Computed properties of Sr2Ni5Cd5 (P-6m2)

Sr2Ni5Cd5 was derived from Sr2Pd5Cd5 (P-6m2; itself made from SrAg5 by substitution) by replacing Pd by Pt, then replacing Pt by Ni.

PBE: plane-wave DFT (Quantum ESPRESSO), gave the structure
SevenNet-l3i5: machine-learned potential, relaxed for itself

Computing times, on virtual CPUs of a shared server
Method | k-points | One run
PBE (Quantum ESPRESSO) | 7×7×4 | 4.4 min on 8 CPUs
SevenNet-l3i5 | n/a | under 1 s on 1 CPU
One run is the wall time to compute the 12-atom cell from scratch, at fixed geometry with those k-points, plus any analysis of its bands, orbitals and charges, which differs between methods.

The density of states is a broadened average over interpolated bands, and can be 20% or more from the value at the Fermi level itself. In a related crystal, the density of states within 0.4 eV of E_F still moved on a denser k-mesh. The properties listed below are for a state with no moment on Ni.

data_Sr2Ni5Cd5
_symmetry_space_group_name_H-M 'P-6m2'
_symmetry_Int_Tables_number 187
_cell_length_a 5.713
_cell_length_b 5.713
_cell_length_c 8.5
_cell_angle_alpha 90
_cell_angle_beta 90
_cell_angle_gamma 120
loop_
_atom_site_label
_atom_site_fract_x
_atom_site_fract_y
_atom_site_fract_z
Sr1 0 0 0.2143
Ni1 0.0522 0.5261 0
Ni2 0.3333 0.6667 0.2358
Cd1 0.6667 0.3333 0.2122
Cd2 0.0057 0.5028 0.5

At 0 K, SevenNet-l3i5 finds no imaginary vibration in a supercell of 48 atoms.

Property | Method and value
Formation energy (eV/atom) | PBE gives −0.056, SevenNet-l3i5 gives −0.092
Volume per atom (Å³) | PBE gives 20.02, SevenNet-l3i5 gives 20.03
Bulk modulus (GPa) | SevenNet-l3i5 gives 62
Density of states within 0.4 eV of E_F (states/eV per atom) | PBE gives 0.74

It has no band gap in PBE, and the states at the Fermi level are mainly Ni d.